Relaxed structures: BeCdSeS

One point defect at a time was put into BeCdSeS: S vacancy; Cu interstitial; F interstitial. The perfect cell has 32 atoms. Its lattice was held, and the atoms relaxed.

A neutral S vacancy in BeCdSeS (Pmm2), 32-atom cell, relaxed in PBEsol (VASP):
{"group": "Fmm2", "cell": {"a": 15.002, "b": 15.33, "c": 11.385}, "sites": [["Be", "8d", 0.1198, 0, 0.8786], ["Be", "8d", 0.1585, 0, 0.3653], ["Be", "16e", 0.1234, 0.2489, 0.8846], ["Cd", "8c", 0, 0.0889, 0.5895], ["Cd", "8c", 0, 0.1283, 0.1178], ["Cd", "16e", 0.2455, 0.1278, 0.6244], ["S", "4a", 0, 0, 0.9801], ["S", "8b", 0.25, 0.25, 0.4776], ["S", "8c", 0, 0.2407, 0.4839], ["S", "8d", 0.2393, 0, 0.9828], ["Se", "16e", 0.1164, 0.1257, 0.7739], ["Se", "16e", 0.1244, 0.1234, 0.2805]]}

A neutral Cu interstitial in BeCdSeS (Pmm2), 32-atom cell, relaxed in PBEsol (VASP):
33
Lattice="7.5011 0 5.6924 -7.5011 0 5.6924 0 -7.6651 5.6924" pbc="T T T"
S -0.066 -2.016 1.669
Se -1.965 -0.053 3.88
Se 1.86 -0.044 3.877
Cd -0.025 -3.714 5.749
Cd 3.657 -0.078 5.739
Cd 3.699 -3.844 5.79
Cd 7.466 -0.118 5.757
Cd -3.778 -0.034 5.751
S 0.272 -5.75 7.166
S -3.961 -5.775 7.318
S -0.065 -1.768 7.289
S 3.888 -5.778 7.352
S -3.808 -1.921 7.359
S 3.68 -1.941 7.379
Be 2.03 -5.79 8.336
Be -5.667 -1.968 8.434
Be 5.542 -1.994 8.425
Be -1.922 -1.853 8.374
Be 1.785 -1.888 8.406
Be -2.365 -5.772 8.599
Be 5.624 -5.771 8.58
Cu -0.191 -5.445 9.335
Se -2.004 -3.778 9.57
Se 1.833 -3.824 9.567
Se -5.64 -3.829 9.671
Se 5.556 -3.836 9.71
Se -1.933 -0.039 9.702
Se 1.847 -0.045 9.676
Cd -0.04 -7.372 11.354
Cd 3.641 -3.809 11.439
Cd -0.061 -4 11.509
S -0.045 -5.773 13.301
Be 1.786 -5.773 14.259

A neutral F interstitial in BeCdSeS (Pmm2), 32-atom cell, relaxed in PBEsol (VASP):
33
Lattice="7.5011 0 5.6924 -7.5011 0 5.6924 0 -7.6651 5.6924" pbc="T T T"
S 0 -1.838 1.696
Be 1.845 -1.9 2.825
Se 1.946 -0.022 4.109
Cd 3.692 -3.829 5.747
Cd -3.809 -0.003 5.747
Cd -0.092 -7.521 5.821
Cd -0.092 -3.976 5.821
Cd -0.037 -0.046 5.816
Cd -3.733 -3.875 5.945
S -2.3 -5.749 6.669
S 3.774 -5.749 7.384
S 0 -1.995 7.388
S -3.789 -1.901 7.422
S 3.712 -1.932 7.422
S 0.457 -5.749 7.568
Be -1.867 -1.94 8.449
Be 5.634 -1.893 8.449
Be -1.438 -5.749 8.496
Be 5.515 -5.749 8.51
Be 1.845 -1.932 8.517
Be 2.143 -5.749 8.66
Se 5.584 -3.762 9.621
Se -1.917 -0.07 9.621
Se -1.875 -7.647 9.663
Se -5.716 -3.857 9.651
Se -1.875 -3.85 9.663
Se 1.946 -3.81 9.802
Cd -0.037 -3.786 11.508
Cd 3.768 -7.622 11.638
F 2.457 -5.749 12.878
S -0.306 -5.749 13.046
Be 1.532 -5.749 14.039
Se 1.785 -7.641 15.344
